Relaxed structures: Rb3MgH5

In Rb3MgH5, one Mg atom in 4 was replaced by Zn, Ga or Bi. All runs used one cell of 36 atoms, in which the atoms and the lattice relaxed.

Rb3MgH5 (I4/mcm), relaxed in vdW-DF3-opt1 (Quantum ESPRESSO):
{"group": "I4/mcm", "cell": {"a": 7.719, "c": 12.137}, "sites": [["H", "4c", 0, 0, 0], ["H", "16l", 0.1337, 0.3663, 0.1573], ["Mg", "4b", 0, 0.5, 0.25], ["Rb", "4a", 0, 0, 0.25], ["Rb", "8h", 0.1777, 0.3223, 0.5]]}

Rb3MgH5 (I4/mcm), relaxed in r2SCAN+D4 (our DFT code):
{"group": "I4/mcm", "cell": {"a": 7.826, "c": 12.237}, "sites": [["H", "4c", 0, 0, 0], ["H", "16l", 0.1315, 0.3685, 0.1583], ["Mg", "4b", 0, 0.5, 0.25], ["Rb", "4a", 0, 0, 0.25], ["Rb", "8h", 0.1792, 0.3208, 0.5]]}

Zn substituting for Mg in Rb3MgH5 (I4/mcm), 1 in 4, relaxed in r2SCAN (our DFT code):
{"group": "P-42m", "cell": {"a": 7.879, "c": 12.119}, "sites": [["H", "4m", 0, 0.5, 0.2473], ["H", "4n", 0.1303, 0.1303, 0.9077], ["H", "4n", 0.1309, 0.1309, 0.5932], ["H", "4n", 0.3693, 0.3693, 0.4067], ["H", "4n", 0.3801, 0.3801, 0.0809], ["Mg", "1a", 0, 0, 0], ["Mg", "1b", 0.5, 0.5, 0.5], ["Mg", "1c", 0, 0, 0.5], ["Rb", "2e", 0, 0.5, 0], ["Rb", "2f", 0, 0.5, 0.5], ["Rb", "4n", 0.1802, 0.1802, 0.2488], ["Rb", "4n", 0.3224, 0.3224, 0.757], ["Zn", "1d", 0.5, 0.5, 0]]}

Zn substituting for Mg in Rb3MgH5 (I4/mcm), 1 in 4, relaxed in PBEsol (our DFT code):
{"group": "P-42m", "cell": {"a": 7.773, "c": 12.002}, "sites": [["H", "4m", 0, 0.5, 0.2472], ["H", "4n", 0.1322, 0.1322, 0.9061], ["H", "4n", 0.1329, 0.1329, 0.5948], ["H", "4n", 0.3672, 0.3672, 0.4052], ["H", "4n", 0.3785, 0.3785, 0.0817], ["Mg", "1a", 0, 0, 0], ["Mg", "1b", 0.5, 0.5, 0.5], ["Mg", "1c", 0, 0, 0.5], ["Rb", "2e", 0, 0.5, 0], ["Rb", "2f", 0, 0.5, 0.5], ["Rb", "4n", 0.1795, 0.1795, 0.2485], ["Rb", "4n", 0.3232, 0.3232, 0.7568], ["Zn", "1d", 0.5, 0.5, 0]]}

Zn substituting for Mg in Rb3MgH5 (I4/mcm), 1 in 4, relaxed in r2SCAN+D4 (our DFT code):
{"group": "P-42m", "cell": {"a": 7.817, "c": 12.059}, "sites": [["H", "4m", 0, 0.5, 0.2473], ["H", "4n", 0.1311, 0.1311, 0.9078], ["H", "4n", 0.1316, 0.1316, 0.5932], ["H", "4n", 0.3685, 0.3685, 0.4067], ["H", "4n", 0.3793, 0.3793, 0.0809], ["Mg", "1a", 0, 0, 0], ["Mg", "1b", 0.5, 0.5, 0.5], ["Mg", "1c", 0, 0, 0.5], ["Rb", "2e", 0, 0.5, 0], ["Rb", "2f", 0, 0.5, 0.5], ["Rb", "4n", 0.1802, 0.1802, 0.2486], ["Rb", "4n", 0.3226, 0.3226, 0.7568], ["Zn", "1d", 0.5, 0.5, 0]]}

Ga substituting for Mg in Rb3MgH5 (I4/mcm), 1 in 4, relaxed in r2SCAN (our DFT code):
{"group": "P-42m", "cell": {"a": 7.932, "c": 12.219}, "sites": [["Ga", "1d", 0.5, 0.5, 0], ["H", "4m", 0, 0.5, 0.2447], ["H", "4n", 0.1297, 0.1297, 0.5926], ["H", "4n", 0.1327, 0.1327, 0.9098], ["H", "4n", 0.3703, 0.3703, 0.4063], ["H", "4n", 0.3838, 0.3838, 0.0763], ["Mg", "1a", 0, 0, 0], ["Mg", "1b", 0.5, 0.5, 0.5], ["Mg", "1c", 0, 0, 0.5], ["Rb", "2e", 0, 0.5, 0], ["Rb", "2f", 0, 0.5, 0.5], ["Rb", "4n", 0.1782, 0.1782, 0.2523], ["Rb", "4n", 0.3157, 0.3157, 0.7468]]}

Ga substituting for Mg in Rb3MgH5 (I4/mcm), 1 in 4, relaxed in PBEsol (our DFT code):
{"group": "P-42m", "cell": {"a": 7.821, "c": 12.099}, "sites": [["Ga", "1d", 0.5, 0.5, 0], ["H", "4m", 0, 0.5, 0.2444], ["H", "4n", 0.1318, 0.1318, 0.5942], ["H", "4n", 0.135, 0.135, 0.9086], ["H", "4n", 0.3682, 0.3682, 0.4048], ["H", "4n", 0.3814, 0.3814, 0.0772], ["Mg", "1a", 0, 0, 0], ["Mg", "1b", 0.5, 0.5, 0.5], ["Mg", "1c", 0, 0, 0.5], ["Rb", "2e", 0, 0.5, 0], ["Rb", "2f", 0, 0.5, 0.5], ["Rb", "4n", 0.1774, 0.1774, 0.2523], ["Rb", "4n", 0.3167, 0.3167, 0.7469]]}

Ga substituting for Mg in Rb3MgH5 (I4/mcm), 1 in 4, relaxed in vdW-DF3-opt1 (Quantum ESPRESSO):
{"group": "P-42m", "cell": {"a": 7.757, "c": 12.047}, "sites": [["Ga", "1d", 0.5, 0.5, 0], ["H", "4m", 0, 0.5, 0.2445], ["H", "4n", 0.1327, 0.1327, 0.5938], ["H", "4n", 0.1359, 0.1359, 0.9092], ["H", "4n", 0.3674, 0.3674, 0.4053], ["H", "4n", 0.3806, 0.3806, 0.0775], ["Mg", "1a", 0, 0, 0], ["Mg", "1b", 0.5, 0.5, 0.5], ["Mg", "1c", 0, 0, 0.5], ["Rb", "2e", 0, 0.5, 0], ["Rb", "2f", 0, 0.5, 0.5], ["Rb", "4n", 0.1773, 0.1773, 0.2514], ["Rb", "4n", 0.3181, 0.3181, 0.7475]]}

Ga substituting for Mg in Rb3MgH5 (I4/mcm), 1 in 4, relaxed in r2SCAN+D4 (our DFT code):
{"group": "P-42m", "cell": {"a": 7.868, "c": 12.169}, "sites": [["Ga", "1d", 0.5, 0.5, 0], ["H", "4m", 0, 0.5, 0.2449], ["H", "4n", 0.1306, 0.1306, 0.5925], ["H", "4n", 0.1335, 0.1335, 0.9099], ["H", "4n", 0.3695, 0.3695, 0.4064], ["H", "4n", 0.383, 0.383, 0.0766], ["Mg", "1a", 0, 0, 0], ["Mg", "1b", 0.5, 0.5, 0.5], ["Mg", "1c", 0, 0, 0.5], ["Rb", "2e", 0, 0.5, 0], ["Rb", "2f", 0, 0.5, 0.5], ["Rb", "4n", 0.1782, 0.1782, 0.2524], ["Rb", "4n", 0.3162, 0.3162, 0.747]]}

Bi substituting for Mg in Rb3MgH5 (I4/mcm), 1 in 4, spin-polarized, relaxed in r2SCAN (our DFT code):
36
Lattice="-7.982 -0.0338 0.0413 -0.0337 -7.9741 -0.1053 -0.0659 0.1677 12.5178" pbc="T T T"
H -3.876 -3.98 -0.033
H -6.799 -4.724 1.497
H -3.069 -7.195 1.633
H -0.929 -3.31 2.209
H -5.187 -1.102 2.161
Mg -4.017 0.016 3.092
Bi -0.199 -4.691 3.158
Rb -4.3 -3.895 3.15
Rb -7.989 -0.516 3.162
H -4.98 -6.772 4.088
H -2.962 -0.978 4.237
H -1.738 -4.314 4.459
H -7.076 -2.95 4.512
H -0.069 -7.718 6.037
Rb -2.646 -6.337 6.168
Rb -1.52 -2.338 6.316
Rb -5.455 -1.272 6.301
Rb -6.557 -5.243 6.4
H -4.115 -3.813 6.466
H -5.106 -6.911 8.108
H -1.055 -4.853 8.189
H -7.068 -2.689 8.315
H -2.874 -0.844 8.313
Rb -8.024 -7.848 9.258
Mg -4.031 -7.827 9.279
Mg -8.021 -3.856 9.385
Rb -3.983 -3.845 9.402
H -3.065 -6.732 10.401
H -6.889 -4.941 10.361
H -4.972 -0.92 10.528
H -1.066 -2.909 10.576
Rb -1.511 -5.401 12.341
Rb -5.494 -6.392 12.42
Rb -6.492 -2.414 12.38
Rb -2.61 -1.304 12.414
H -8.028 -0.002 12.516

Bi substituting for Mg in Rb3MgH5 (I4/mcm), 1 in 4, spin-polarized, relaxed in PBEsol (our DFT code):
36
Lattice="-7.9152 -0.0549 0.0378 -0.0549 -7.9182 -0.1158 -0.0605 0.1854 12.3216" pbc="T T T"
H -3.098 -7.29 1.485
H -6.751 -4.712 1.483
H -0.942 -3.257 2.137
H -5.291 -1.122 2.302
Mg -4.08 -7.882 2.934
Bi -0.231 -4.63 3.131
Rb -4.3 -3.828 3.109
Rb -0.127 -0.46 3.055
H -4.94 -6.588 3.981
H -2.962 -0.89 4.259
H -1.781 -4.179 4.395
H -7.113 -2.971 4.428
H -0.106 -7.63 5.941
Rb -2.618 -6.229 5.99
Rb -5.469 -1.279 6.098
Rb -6.488 -5.224 6.33
H -4.109 -3.75 6.328
Rb -1.539 -2.278 6.266
H -4.859 -7.001 7.701
H -1.113 -4.755 8.042
H -7.033 -2.629 8.144
H -2.686 -1.078 8.595
Rb -7.908 -7.83 9.11
Mg -3.998 -7.784 9.123
Mg -7.895 -3.873 9.223
Rb -3.904 -3.849 9.221
H -6.646 -5.086 9.885
H -3.113 -6.598 10.231
H -5.084 -0.772 10.385
H -0.854 -3.033 10.609
Rb -2.545 -1.298 12.042
Rb -5.491 -6.319 12.195
Rb -1.565 -5.374 12.183
H -3.934 -3.735 12.273
Rb -6.426 -2.345 12.265
H -7.975 0.019 12.312

Bi substituting for Mg in Rb3MgH5 (I4/mcm), 1 in 4, spin-polarized, relaxed in r2SCAN+D4 (our DFT code):
36
Lattice="-7.9154 -0.0311 0.0395 -0.0311 -7.9169 -0.1066 -0.0629 0.1691 12.4632" pbc="T T T"
H -6.743 -4.702 1.478
H -3.028 -7.117 1.634
H -5.127 -1.098 2.129
H -0.933 -3.29 2.193
Bi -0.195 -4.666 3.145
Rb -4.255 -3.869 3.131
Rb -7.92 -0.51 3.14
Mg -3.981 0.021 3.076
H -4.963 -6.729 4.066
H -2.929 -0.97 4.218
H -1.723 -4.284 4.45
H -7 -2.924 4.488
H -0.066 -7.659 6.012
Rb -2.627 -6.296 6.144
Rb -1.498 -2.318 6.289
Rb -5.4 -1.253 6.272
Rb -6.505 -5.198 6.367
H -4.075 -3.783 6.425
H -5.062 -6.835 8.084
H -1.054 -4.816 8.153
H -6.984 -2.67 8.275
H -2.863 -0.849 8.264
Rb -7.956 -7.789 9.227
Mg -3.993 -7.769 9.24
Mg -7.954 -3.82 9.341
Rb -3.956 -3.81 9.351
H -6.839 -4.904 10.329
H -3.009 -6.692 10.354
H -1.062 -2.859 10.516
H -4.941 -0.908 10.487
Rb -1.485 -5.354 12.28
Rb -6.441 -2.397 12.325
Rb -5.437 -6.351 12.357
H -3.906 -3.787 12.427
Rb -2.591 -1.292 12.377
H -7.959 0.003 12.473
